Crystal record: Cs2NaYbF6 (Fm-3m)

Cs2NaYbF6 was derived from Cs2NaYbCl6 (Fm-3m) by replacing Cl by F.

We optimised the atoms and lattice with plane-wave HSE06 in VASP, keeping the symmetry. For comparison we relaxed it with r2SCAN (VASP) and the machine-learned potential SevenNet-0.

Computing times, on virtual CPUs of a shared Intel Xeon server
Method | k-points | One run
HSE06 (VASP) | 3×3×3 | 12 min on 6 CPUs
r2SCAN (VASP) | 4×4×4 | 4.4 min on 1 CPU
mBEEF (VASP) | 4×4×4 | 2.4 min on 2 CPUs
r2SCAN+rVV10 (VASP) | 4×4×4 | 4.7 min on 6 CPUs
DSH (VASP) | 2×2×2 | 3.9 min on 1 CPU
HSE06+BSE (VASP) | 3×3×3 | 5.2 min on 16 CPUs
SevenNet-0 | n/a | under 1 s on 1 CPU
One run is the wall time to compute the 10-atom cell from scratch, at fixed geometry with those k-points, plus any analysis of its bands, orbitals and charges, which differs between methods. One run of DSH (VASP) leaves out the run for its permittivity. Semilocal runs correct the energies, forces and stresses of HSE06 (VASP) for a coarse k-mesh, and a single run's time leaves them out. The time of a method with +BSE in its name includes its semilocal bands and screening, but not the run whose gap it borrows.

HSE06: The 4f electrons are frozen in the core as in Yb3+, so there are no 4f levels or moments. r2SCAN: The 4f electrons are frozen in the core as in Yb3+, so there are no 4f levels or moments. HSE06 (VASP): The Yb_3 pseudopotential probably shares the error of its neighbour Lu_3, which makes bonds to O and F up to about 1% shorter than in all-electron runs with the same functional, and volumes up to 4% smaller. r2SCAN (VASP): The Yb_3 pseudopotential probably shares the error of its neighbour Lu_3, which makes bonds to O and F up to about 1% shorter than in all-electron runs with the same functional, and volumes up to 4% smaller. The HSE06 k-mesh is coarse, which can put its gap about 0.05 eV off.

Property | HSE06 | r2SCAN | SevenNet-0
Band gap (eV) | 9.16 | 8.15 | n/a
Formation energy (eV/atom) | n/a | −3.675 | −2.882
Volume per atom (Å³) | 18.44 | 17.84 | 19.25
Bulk modulus (GPa) | n/a | n/a | 32
Harmonic-mean electron mass (m_e) | 0.451 | 0.446 | n/a
Shear modulus (GPa) | n/a | n/a | 15

In HSE06 the conduction edge is mainly Yb s, F s and Cs s. In ABINIT, PBEsol gives a band gap of 0.00 eV (while in VASP it gives 7.10 eV) and a formation energy of −3.045 eV/atom (while in VASP it gives −3.401 eV/atom). The hybrid DSH in the program VASP disagrees on the band gap, giving 12.70 eV. Excitons were added by the Bethe-Salpeter equation (HSE06+BSE, in VASP), on PBEsol bands moved rigidly to the gap of HSE06. In tests, such excitons' binding energies lay up to 35% above those of published calculations. The ions are held still. In a polar crystal their screening weakens the real binding, at times severalfold if it is well under 1 eV. The equation's k-mesh and limited bands can put its refractive index 5% off, or 10% near the absorption edge. HSE06's gap is often 1 to 3 eV too narrow in a wide-gap crystal, and about 1 eV in a thin film, which puts the excitons too low by as much, and an index up to 15% too high. In HSE06+BSE, the lowest direct exciton's binding energy is 1.49 eV and the mean refractive index at 589 nm is 1.59. The binding energy counts from the smallest direct gap, and that exciton is dark or weak.

The measured lattice constant a is 9.016 Å (Loiko et al., 2016), while HSE06 gives 9.035 Å.

At 0 K, PBEsol in the program VASP finds no imaginary vibration at the zone centre.

The crystal is cubic, Fm-3m (No. 225), with a = 9.035 Å. Its sites are Na 4a (0, 0, 0); F 24e (0, 0, 0.265); Cs 8c (1/4, 1/4, 1/4); Yb 4b (0, 0, 1/2). Na has 6 F at 2.39 Å; Yb has 6 F at 2.13 Å.